Relaxed structures: Nb2MoAl3N6

One point defect at a time was put into Nb2MoAl3N6: N vacancy (next to 1 Mo and 3 Nb); H interstitial. The perfect cell has 48 atoms. Its lattice was held, and the atoms relaxed.

Nb2MoAl3N6 (P3m1), relaxed in r2SCAN:
{"group": "P3m1", "cell": {"a": 3.097, "c": 16.802}, "sites": [["Al", "1a", 0, 0, 0.1655], ["Al", "1a", 0, 0, 0.8274], ["Al", "1c", "2/3", "1/3", 0.6789], ["Mo", "1c", "2/3", "1/3", 0.3417], ["N", "1a", 0, 0, 0.2756], ["N", "1a", 0, 0, 0.6455], ["N", "1a", 0, 0, 0.941], ["N", "1c", "2/3", "1/3", 0.1263], ["N", "1c", "2/3", "1/3", 0.4549], ["N", "1c", "2/3", "1/3", 0.7926], ["Nb", "1a", 0, 0, 0.5181], ["Nb", "1c", "2/3", "1/3", 0.0027]]}

Nb2MoAl3N6 (P3m1), relaxed in PBEsol:
{"group": "P3m1", "cell": {"a": 3.087, "c": 16.767}, "sites": [["Al", "1a", 0, 0, 0.1655], ["Al", "1a", 0, 0, 0.8276], ["Al", "1c", "2/3", "1/3", 0.678], ["Mo", "1c", "2/3", "1/3", 0.3422], ["N", "1a", 0, 0, 0.2766], ["N", "1a", 0, 0, 0.6437], ["N", "1a", 0, 0, 0.9416], ["N", "1c", "2/3", "1/3", 0.1267], ["N", "1c", "2/3", "1/3", 0.4554], ["N", "1c", "2/3", "1/3", 0.792], ["Nb", "1a", 0, 0, 0.5173], ["Nb", "1c", "2/3", "1/3", 0.0034]]}

Nb2MoAl3N6 (P3m1), relaxed in r2SCAN+rVV10:
{"group": "P3m1", "cell": {"a": 3.091, "c": 16.791}, "sites": [["Al", "1b", "1/3", "2/3", 0.1725], ["Al", "1b", "1/3", "2/3", 0.8345], ["Al", "1c", "2/3", "1/3", 0.3212], ["Mo", "1c", "2/3", "1/3", 0.6582], ["N", "1b", "1/3", "2/3", 0.0592], ["N", "1b", "1/3", "2/3", 0.3548], ["N", "1b", "1/3", "2/3", 0.7244], ["N", "1c", "2/3", "1/3", 0.2076], ["N", "1c", "2/3", "1/3", 0.5451], ["N", "1c", "2/3", "1/3", 0.8735], ["Nb", "1b", "1/3", "2/3", 0.4819], ["Nb", "1c", "2/3", "1/3", 0.9971]]}

A neutral N vacancy (next to 1 Mo and 3 Nb) in Nb2MoAl3N6 (P3m1), 48-atom cell, relaxed in r2SCAN (doubtful: the cells may differ in a second way, such as a distortion that only some of them made, so their differences needn't come from the stated change):
{"group": "P3m1", "cell": {"a": 6.194, "c": 16.802}, "sites": [["Al", "1a", 0, 0, 0.6776], ["Al", "1c", "2/3", "1/3", 0.1639], ["Al", "1c", "2/3", "1/3", 0.8188], ["Al", "3d", 0.168, 0.3359, 0.1703], ["Al", "3d", 0.168, 0.336, 0.8287], ["Al", "3d", 0.5015, 0.003, 0.6735], ["Mo", "1a", 0, 0, 0.3518], ["Mo", "3d", 0.0016, 0.5008, 0.3483], ["N", "1a", 0, 0, 0.1304], ["N", "1a", 0, 0, 0.792], ["N", "1c", "2/3", "1/3", 0.2789], ["N", "1c", "2/3", "1/3", 0.6363], ["N", "1c", "2/3", "1/3", 0.9292], ["N", "3d", 0.0036, 0.5018, 0.7873], ["N", "3d", 0.0056, 0.5028, 0.1297], ["N", "3d", 0.0335, 0.5167, 0.467], ["N", "3d", 0.1637, 0.3273, 0.2813], ["N", "3d", 0.1652, 0.3304, 0.6375], ["N", "3d", 0.1713, 0.3427, 0.9435], ["Nb", "1a", 0, 0, 0.01], ["Nb", "1c", "2/3", "1/3", 0.4853], ["Nb", "3d", 0.151, 0.3021, 0.5124], ["Nb", "3d", 0.5152, 0.0303, 0.004]]}

A neutral N vacancy (next to 1 Mo and 3 Nb) in Nb2MoAl3N6 (P3m1), 48-atom cell, relaxed in PBEsol (doubtful: the cells may differ in a second way, such as a distortion that only some of them made, so their differences needn't come from the stated change):
{"group": "P3m1", "cell": {"a": 6.175, "c": 16.767}, "sites": [["Al", "1a", 0, 0, 0.6765], ["Al", "1c", "2/3", "1/3", 0.1654], ["Al", "1c", "2/3", "1/3", 0.8195], ["Al", "3d", 0.168, 0.3359, 0.8283], ["Al", "3d", 0.1683, 0.3366, 0.1709], ["Al", "3d", 0.5014, 0.0027, 0.6721], ["Mo", "1a", 0, 0, 0.3528], ["Mo", "3d", 0.0002, 0.5001, 0.3491], ["N", "1a", 0, 0, 0.1312], ["N", "1a", 0, 0, 0.7915], ["N", "1c", "2/3", "1/3", 0.2806], ["N", "1c", "2/3", "1/3", 0.6332], ["N", "1c", "2/3", "1/3", 0.931], ["N", "3d", 0.0032, 0.5016, 0.7866], ["N", "3d", 0.0041, 0.5021, 0.1295], ["N", "3d", 0.0326, 0.5163, 0.4669], ["N", "3d", 0.1641, 0.3281, 0.2829], ["N", "3d", 0.165, 0.33, 0.6358], ["N", "3d", 0.1708, 0.3415, 0.944], ["Nb", "1a", 0, 0, 0.0114], ["Nb", "1c", "2/3", "1/3", 0.4891], ["Nb", "3d", 0.1503, 0.3007, 0.5109], ["Nb", "3d", 0.512, 0.0241, 0.0038]]}

A neutral H interstitial in Nb2MoAl3N6 (P3m1), 48-atom cell, relaxed in r2SCAN (doubtful: the cells may differ in a second way, such as a distortion that only some of them made, so their differences needn't come from the stated change):
{"group": "P3m1", "cell": {"a": 6.194, "c": 16.802}, "sites": [["Al", "1a", 0, 0, 0.1577], ["Al", "1a", 0, 0, 0.8206], ["Al", "1b", "1/3", "2/3", 0.6817], ["Al", "3d", 0.3373, 0.1687, 0.6798], ["Al", "3d", 0.5009, 0.0019, 0.8312], ["Al", "3d", 0.5025, 0.0049, 0.1667], ["H", "1c", "2/3", "1/3", 0.5525], ["Mo", "1b", "1/3", "2/3", 0.3374], ["Mo", "3d", 0.3266, 0.1633, 0.341], ["N", "1a", 0, 0, 0.2735], ["N", "1a", 0, 0, 0.6468], ["N", "1a", 0, 0, 0.9303], ["N", "1b", "1/3", "2/3", 0.1302], ["N", "1b", "1/3", "2/3", 0.4489], ["N", "1b", "1/3", "2/3", 0.797], ["N", "3d", 0.0031, 0.5015, 0.6469], ["N", "3d", 0.3293, 0.1647, 0.4535], ["N", "3d", 0.3371, 0.1686, 0.7927], ["N", "3d", 0.3402, 0.1701, 0.1278], ["N", "3d", 0.5014, 0.0027, 0.2769], ["N", "3d", 0.5052, 0.0105, 0.9459], ["Nb", "1a", 0, 0, 0.5214], ["Nb", "1b", "1/3", "2/3", 0.0104], ["Nb", "3d", 0.0083, 0.5042, 0.519], ["Nb", "3d", 0.3038, 0.1519, 0.0027]]}

A neutral H interstitial in Nb2MoAl3N6 (P3m1), 48-atom cell, relaxed in r2SCAN+rVV10 (doubtful: the cells may differ in a second way, such as a distortion that only some of them made, so their differences needn't come from the stated change):
{"group": "P3m1", "cell": {"a": 6.182, "c": 16.791}, "sites": [["Al", "1a", 0, 0, 0.1579], ["Al", "1a", 0, 0, 0.8206], ["Al", "1b", "1/3", "2/3", 0.6818], ["Al", "3d", 0.3372, 0.1686, 0.6797], ["Al", "3d", 0.501, 0.0019, 0.8313], ["Al", "3d", 0.5024, 0.0048, 0.1667], ["H", "1c", "2/3", "1/3", 0.553], ["Mo", "1b", "1/3", "2/3", 0.3377], ["Mo", "3d", 0.3268, 0.1634, 0.341], ["N", "1a", 0, 0, 0.2734], ["N", "1a", 0, 0, 0.6467], ["N", "1a", 0, 0, 0.9303], ["N", "1b", "1/3", "2/3", 0.1303], ["N", "1b", "1/3", "2/3", 0.4491], ["N", "1b", "1/3", "2/3", 0.797], ["N", "3d", 0.0032, 0.5016, 0.6468], ["N", "3d", 0.3296, 0.1648, 0.4536], ["N", "3d", 0.3372, 0.1686, 0.7926], ["N", "3d", 0.3401, 0.1701, 0.1277], ["N", "3d", 0.5014, 0.0028, 0.2768], ["N", "3d", 0.5052, 0.0105, 0.9458], ["Nb", "1a", 0, 0, 0.5212], ["Nb", "1b", "1/3", "2/3", 0.0106], ["Nb", "3d", 0.008, 0.504, 0.519], ["Nb", "3d", 0.3042, 0.1521, 0.0027]]}
